Ir11Ni2Zn4C6 (Pmmm)

The starting structure is that of Ir11Zn6B6 (Pmmm), with the Zn on one of its sites replaced by Ni, and B replaced by C.

Method
VASP relaxed the atoms and the lattice in PBE, with PBE PAW potentials (C, Ni_pv, Zn, Ir), a 520 eV cutoff, Gaussian smearing of 0.1 eV and 10×3×2 k-points along the computed cell's own vectors. The spins are collinear and spin–orbit coupling is left out, so no moment has an orbital part. An atom's moment is the part within a sphere round it, so the atoms' moments needn't add up to the cell's. In a test, such moments on V to Ni lay typically 0.2 to 0.4 μB from measured ordered moments. In a test, a search of spin orders like the one below ended with antiparallel spins for three in four known antiferromagnets, and with parallel ones for seven in eight ferromagnets.

Computing times, on virtual CPUs of a shared Intel Xeon server
Method | k-points | Work | Runs | Total CPU time
PBE (VASP) | 10×3×2 | 1 cell of 23 atoms, relaxed | 4 | 4.3 h
A total includes any relaxation, mostly from another method's geometry, and further runs for band edges, spin states, other properties or references, whose cells and meshes can differ.

A machine-learned potential finds that the relaxed structure, once disturbed, distorts and gains about 85 meV per atom or more. The PBE formation energy is against the pure elements, each relaxed by the same method, and has no fitted corrections. In a test on known compounds, such values lay typically 0.05 eV per atom from measured enthalpies, and over 0.18 in one case of ten.

Structure
The crystal is orthorhombic, Pmmm (No. 47), with a = 2.739 Å, b = 8.312 Å, c = 12.369 Å. These and the sites are of the conventional cell, and the computed one has 23 atoms.

Element | Site | Position | Spin moment in PBE (μB)
C | 2o | 1/2, 0.2037, 0 | 0.00
C | 4v | 1/2, 0.3177, 0.2638 | 0.00
Ni | 2s | 1/2, 0, 0.1990 | 0.62
Zn | 1d | 1/2, 0, 1/2 | 0.00
Zn | 1f | 1/2, 1/2, 0 | 0.00
Zn | 2p | 1/2, 0.3336, 1/2 | 0.00
Ir | 1a | 0, 0, 0 | 0.04
Ir | 2r | 0, 1/2, 0.3223 | 0.00
Ir | 4u | 0, 0.2827, 0.1249 | 0.02
Ir | 4u | 0, 0.1670, 0.3422 | 0.12

Results
Property | Method and value
Net spin moment of the 23-atom cell | PBE gives 1.78 μB
Formation energy | PBE gives 0.482 eV/atom
Volume | PBE gives 12.24 Å³ per atom

In PBE the state given has parallel spins, and no gap or one of under 0.1 eV. Its spins started with sizes of 1.5 μB on Ni. The crystal was first relaxed from a start with parallel spins, and one other pattern of signs was then tried at that geometry. The first state is the one given. The other had antiparallel spins that cancel, and lay within 1 meV per atom of Ni of it, above or below. So small a difference leaves the true order open. The relaxation kept the symmetry of the atoms and their starting spins. Any distortions of under 0.02 Å were then averaged out.

As the formation energy is positive, the crystal is unstable against its elements in this method.